Relaxed structures: Pb8S5Se3

One point defect at a time was put into Pb8S5Se3: Pb vacancy (site 2 of 8); H interstitial. The perfect cell has 32 atoms. Its lattice was held, and the atoms relaxed.

Pb8S5Se3 (Pmm2), relaxed in r2SCAN:
{"group": "Pmm2", "cell": {"a": 4.272, "b": 6.071, "c": 17.104}, "sites": [["Pb", "1a", 0, 0, 0.2443], ["Pb", "1a", 0, 0, 0.5051], ["Pb", "1a", 0, 0, 0.7524], ["Pb", "1a", 0, 0, 0.9994], ["Pb", "1d", 0.5, 0.5, 0.1242], ["Pb", "1d", 0.5, 0.5, 0.3679], ["Pb", "1d", 0.5, 0.5, 0.6254], ["Pb", "1d", 0.5, 0.5, 0.8816], ["S", "1b", 0, 0.5, 0.0023], ["S", "1b", 0, 0.5, 0.2459], ["S", "1c", 0.5, 0, 0.1222], ["S", "1c", 0.5, 0, 0.6278], ["S", "1c", 0.5, 0, 0.8767], ["Se", "1b", 0, 0.5, 0.4979], ["Se", "1b", 0, 0.5, 0.7534], ["Se", "1c", 0.5, 0, 0.3735]]}

Pb8S5Se3 (Pmm2), relaxed in PBEsol:
{"group": "Pmm2", "cell": {"a": 4.22, "b": 6.0, "c": 16.895}, "sites": [["Pb", "1b", 0, 0.5, 0.1242], ["Pb", "1b", 0, 0.5, 0.3676], ["Pb", "1b", 0, 0.5, 0.6253], ["Pb", "1b", 0, 0.5, 0.8818], ["Pb", "1c", 0.5, 0, 0.2443], ["Pb", "1c", 0.5, 0, 0.5053], ["Pb", "1c", 0.5, 0, 0.7524], ["Pb", "1c", 0.5, 0, 0.9993], ["S", "1a", 0, 0, 0.1221], ["S", "1a", 0, 0, 0.6281], ["S", "1a", 0, 0, 0.8766], ["S", "1d", 0.5, 0.5, 0.0024], ["S", "1d", 0.5, 0.5, 0.2459], ["Se", "1a", 0, 0, 0.3739], ["Se", "1d", 0.5, 0.5, 0.4975], ["Se", "1d", 0.5, 0.5, 0.7534]]}

Pb8S5Se3 (Pmm2), relaxed in r2SCAN+rVV10:
{"group": "Pmm2", "cell": {"a": 4.248, "b": 6.037, "c": 17.006}, "sites": [["Pb", "1b", 0, 0.5, 0.1242], ["Pb", "1b", 0, 0.5, 0.3679], ["Pb", "1b", 0, 0.5, 0.6254], ["Pb", "1b", 0, 0.5, 0.8816], ["Pb", "1c", 0.5, 0, 0.2444], ["Pb", "1c", 0.5, 0, 0.5051], ["Pb", "1c", 0.5, 0, 0.7523], ["Pb", "1c", 0.5, 0, 0.9993], ["S", "1a", 0, 0, 0.1222], ["S", "1a", 0, 0, 0.6279], ["S", "1a", 0, 0, 0.8766], ["S", "1d", 0.5, 0.5, 0.0023], ["S", "1d", 0.5, 0.5, 0.2459], ["Se", "1a", 0, 0, 0.3737], ["Se", "1d", 0.5, 0.5, 0.4977], ["Se", "1d", 0.5, 0.5, 0.7533]]}

A neutral Pb vacancy (site 2 of 8) in Pb8S5Se3 (Pmm2), 32-atom cell, relaxed in r2SCAN:
31
Lattice="-4.2722 6.0714 0 -4.2722 -6.0714 0 4.2722 0 17.1042" pbc="T T T"
S -4.154 -3.036 0.09
S -4.39 3.036 0.09
Pb -2.136 -3.036 2.031
S -6.408 -0.027 2.03
S -2.136 0.027 2.03
Pb -2.136 3.036 1.971
Pb -4.272 0 4.134
Pb 0 0 4.134
S -4.389 -3.036 4.255
S -4.156 3.036 4.255
Pb -2.136 -3.036 6.313
Se -6.408 0 6.349
Se -2.136 0 6.349
Pb -2.136 3.036 6.263
Se -4.201 -3.036 8.476
Se -0.072 -3.036 8.476
Pb -4.272 0 8.727
Pb 0 0 8.727
S -2.136 -0.02 10.728
S 2.136 0.02 10.728
Pb -2.136 -3.036 10.805
Pb -2.136 3.036 10.825
Se 0.022 -3.036 12.856
Se -0.022 3.036 12.856
Pb -4.272 0 13.013
Pb 0 0 13.013
S 2.136 -0.107 14.964
S -2.136 0.107 14.964
Pb -2.136 3.036 15.094
Pb -4.272 0 17.019
Pb 0 0 17.019

A neutral Pb vacancy (site 2 of 8) in Pb8S5Se3 (Pmm2), 32-atom cell, relaxed in PBEsol:
31
Lattice="-4.2201 6.0004 0 -4.2201 -6.0004 0 4.2201 0 16.8952" pbc="T T T"
S -4.124 -3 0.087
S -4.316 3 0.087
Pb -2.11 3 1.949
Pb -2.11 -3 2.033
S -6.33 -0.021 2.027
S -2.11 0.021 2.027
Pb -4.22 0 4.086
Pb 0 0 4.086
S -4.297 -3 4.179
S -4.143 3 4.179
Pb -2.11 -3 6.187
Pb -2.11 3 6.207
Se -6.33 0.002 6.309
Se -2.11 -0.002 6.309
Se -4.167 -3 8.407
Se -0.053 -3 8.407
Pb -4.22 0 8.58
Pb 0 0 8.58
S -2.11 -0.014 10.621
S 2.11 0.014 10.621
Pb -2.11 -3 10.657
Pb -2.11 3 10.666
Se 0.014 -3 12.715
Se -0.014 3 12.715
Pb -4.22 0 12.816
Pb 0 0 12.816
S 2.11 -0.1 14.786
S -2.11 0.1 14.786
Pb -2.11 3 14.908
Pb -4.22 0 16.797
Pb 0 0 16.797

A neutral Pb vacancy (site 2 of 8) in Pb8S5Se3 (Pmm2), 32-atom cell, relaxed in r2SCAN+rVV10:
31
Lattice="-4.2484 6.0365 0 -4.2484 -6.0365 0 4.2484 0 17.0062" pbc="T T T"
S -4.149 -3.018 0.077
S -4.347 3.018 0.077
Pb -2.124 3.018 1.949
Pb -2.124 -3.018 2.027
S -6.373 -0.023 2.035
S -2.124 0.023 2.035
Pb -4.248 0 4.104
Pb 0 0 4.104
S -4.344 -3.018 4.223
S -4.153 3.018 4.223
Pb -2.124 3.018 6.241
Pb -2.124 -3.018 6.253
Se -6.373 0.001 6.339
Se -2.124 -0.001 6.339
Se -4.188 -3.018 8.449
Se -0.061 -3.018 8.449
Pb -4.248 0 8.653
Pb 0 0 8.653
Pb -2.124 -3.018 10.741
S -2.124 -0.017 10.685
S 2.124 0.017 10.685
Pb -2.124 3.018 10.758
Se 0.009 -3.018 12.805
Se -0.009 3.018 12.805
Pb -4.248 0 12.912
Pb 0 0 12.912
S 2.124 -0.092 14.883
S -2.124 0.092 14.883
Pb -2.124 3.018 15.001
Pb -4.248 0 16.903
Pb 0 0 16.903

A neutral H interstitial in Pb8S5Se3 (Pmm2), 32-atom cell, relaxed in r2SCAN:
33
Lattice="-4.2722 6.0714 0 -4.2722 -6.0714 0 4.2722 0 17.1042" pbc="T T T"
Pb -4.252 -6.003 0.027
S -4.283 -2.998 0.027
Pb -4.283 0.078 0.036
S -4.292 3.073 0.021
Pb -2.15 -2.998 2.102
S -6.423 0.029 2.074
S -2.154 0.03 2.083
Pb -2.151 3.066 2.103
Pb -4.293 0.007 4.116
Pb -0.041 0.02 4.113
S -4.297 -3.043 4.179
S -4.295 3.026 4.175
Pb -2.157 -3.047 6.249
Pb -2.183 2.998 6.234
Se -6.454 -0.025 6.35
Se -2.164 -0.025 6.358
Pb -4.381 -0.076 8.438
Pb -0.04 -0.049 8.496
Se -4.288 2.99 8.499
Se -0.043 2.991 8.469
Pb -2.203 -3.309 10.581
S 2.118 -0.002 10.735
S -2.214 0.103 10.681
Pb -2.136 3.224 10.743
H -1.549 -0.875 11.346
Se -0.043 -2.928 12.842
Se 0.004 3.132 12.872
Pb -4.283 0.108 12.957
Pb 0.148 0.147 13.109
S -2.138 0.087 15.002
S 2.154 0.087 15.02
Pb -2.122 -2.906 15.094
Pb -2.146 3.086 15.074

A neutral H interstitial in Pb8S5Se3 (Pmm2), 32-atom cell, relaxed in PBEsol:
33
Lattice="-4.2201 6.0004 0 -4.2201 -6.0004 0 4.2201 0 16.8952" pbc="T T T"
Pb -4.201 -5.931 0.024
S -4.23 -2.938 0.019
Pb -4.234 0.076 0.027
S -4.246 3.062 0.009
Pb -2.126 -2.96 2.071
S -6.342 0.035 2.056
S -2.124 0.037 2.052
Pb -2.127 3.034 2.07
S -4.244 -2.993 4.12
Pb -4.236 0 4.076
Pb -0.036 0.01 4.071
S -4.244 3.007 4.115
Pb -2.153 2.961 6.145
Pb -2.13 -3.017 6.166
Se -6.366 -0.026 6.279
Se -2.132 -0.027 6.29
Se -0.052 2.946 8.35
Pb -4.313 -0.085 8.366
Pb -0.027 -0.066 8.421
Se -4.232 2.946 8.382
Pb -2.182 -3.268 10.434
S 2.094 -0.025 10.605
S -2.162 0.069 10.582
Pb -2.114 3.152 10.598
H -1.549 -0.944 11.298
Se -0.065 -2.864 12.661
Se 0.007 3.118 12.7
Pb -4.238 0.122 12.789
Pb 0.143 0.165 12.928
S -2.112 0.099 14.809
Pb -2.105 -2.864 14.907
S 2.134 0.097 14.85
Pb -2.128 3.071 14.877

A neutral H interstitial in Pb8S5Se3 (Pmm2), 32-atom cell, relaxed in r2SCAN+rVV10:
33
Lattice="-4.2484 6.0365 0 -4.2484 -6.0365 0 4.2484 0 17.0062" pbc="T T T"
Pb -4.231 -5.974 0.025
S -4.259 -2.965 0.024
Pb -4.261 0.071 0.032
S -4.27 3.071 0.017
Pb -2.139 -2.982 2.089
S -6.387 0.032 2.066
S -2.141 0.033 2.068
Pb -2.14 3.048 2.089
Pb -4.268 0.001 4.098
Pb -0.038 0.013 4.095
S -4.271 3.018 4.149
S -4.272 -3.018 4.154
Pb -2.144 -3.032 6.211
Pb -2.169 2.979 6.196
Se -6.414 -0.025 6.317
Se -2.15 -0.026 6.326
Pb -4.35 -0.078 8.403
Se -4.261 2.968 8.446
Se -0.045 2.97 8.414
Pb -0.034 -0.055 8.459
Pb -2.193 -3.285 10.517
S -2.193 0.093 10.63
S 2.105 -0.008 10.673
Pb -2.126 3.192 10.675
H -1.544 -0.893 11.304
Se -0.049 -2.902 12.761
Se 0.006 3.123 12.792
Pb -4.262 0.111 12.879
Pb 0.142 0.152 13.024
S -2.127 0.091 14.911
S 2.143 0.091 14.939
Pb -2.114 -2.889 15.006
Pb -2.138 3.075 14.983
